Crystal record: Pb2Ge3C (Cm)

This crystal was built from Sn2Ge3C (Cm; itself made from Ge by substitution) by replacing Sn by Pb.

r2SCAN: meta-GGA DFT (VASP), gave the structure

Computing times, on virtual CPUs of a shared AMD EPYC server
Method | k-points | One run
r2SCAN (VASP) | 10×10×7 | not given
r2SCAN (GPAW) | 10×10×7 | 7.6 min on 8 CPUs
One run is the wall time to compute the 6-atom cell from scratch, at fixed geometry with those k-points, plus any analysis of its bands, orbitals and charges, which differs between methods.

The formation energy's elemental references include diamond-cubic C. The density of states is a broadened average over interpolated bands, and can be 20% or more from the value at the Fermi level itself.

data_Pb2Ge3C
_symmetry_space_group_name_H-M 'Cm'
_symmetry_Int_Tables_number 8
_cell_length_a 13.44
_cell_length_b 4.048
_cell_length_c 5.848
_cell_angle_alpha 90
_cell_angle_beta 115.02
_cell_angle_gamma 90
loop_
_atom_site_label
_atom_site_fract_x
_atom_site_fract_y
_atom_site_fract_z
C1 0.8208 0 0.5911
Ge1 0.5104 0 0.2844
Ge2 0.6894 0 0.6591
Ge3 0.1699 0 0.8829
Pb1 0.9826 0 0.9576
Pb2 0.3268 0 0.3749

In r2SCAN it is unstable against its elements.

Formation energy (eV/atom): r2SCAN gives 0.548
Volume per atom (Å³): r2SCAN gives 24.02
Density of states at E_F (states/eV per atom): r2SCAN gives 0.12

It has no band gap in r2SCAN. The machine-learned potential SevenNet-0 has no result, as it relaxes the crystal to another structure.